Relaxed structures: WMoS4

A uniaxial stress strained WMoS4 along [0001]. Positive strain is tensile. The atoms and the rest of the lattice relaxed, so that the only stress is the imposed one.

WMoS4 (P-6m2), +1.2% uniaxial strain along [0001], relaxed in PBE+D3(BJ) (VASP):
{"group": "P-6m2", "cell": {"a": 3.15, "c": 12.247}, "sites": [["Mo", "1b", 0, 0, 0.5], ["S", "2g", 0, 0, 0.1289], ["S", "2i", "2/3", "1/3", 0.3721], ["W", "1e", "2/3", "1/3", 0]]}

WMoS4 (P-6m2), +2.4% uniaxial strain along [0001], relaxed in PBE+D3(BJ) (VASP):
{"group": "P-6m2", "cell": {"a": 3.149, "c": 12.392}, "sites": [["Mo", "1b", 0, 0, 0.5], ["S", "2g", 0, 0, 0.1275], ["S", "2i", "2/3", "1/3", 0.3735], ["W", "1e", "2/3", "1/3", 0]]}

WMoS4 (P-6m2), +3.6% uniaxial strain along [0001], relaxed in PBE+D3(BJ) (VASP):
{"group": "P-6m2", "cell": {"a": 3.148, "c": 12.537}, "sites": [["Mo", "1b", 0, 0, 0.5], ["S", "2g", 0, 0, 0.1261], ["S", "2i", "2/3", "1/3", 0.3748], ["W", "1e", "2/3", "1/3", 0]]}

WMoS4 (P-6m2), +3.6% uniaxial strain along [0001], other dimensions held, relaxed in PBE+D3(BJ) (VASP):
{"group": "P-6m2", "cell": {"a": 3.151, "c": 12.537}, "sites": [["Mo", "1b", 0, 0, 0.5], ["S", "2g", 0, 0, 0.126], ["S", "2i", "2/3", "1/3", 0.3749], ["W", "1e", "2/3", "1/3", 0]]}
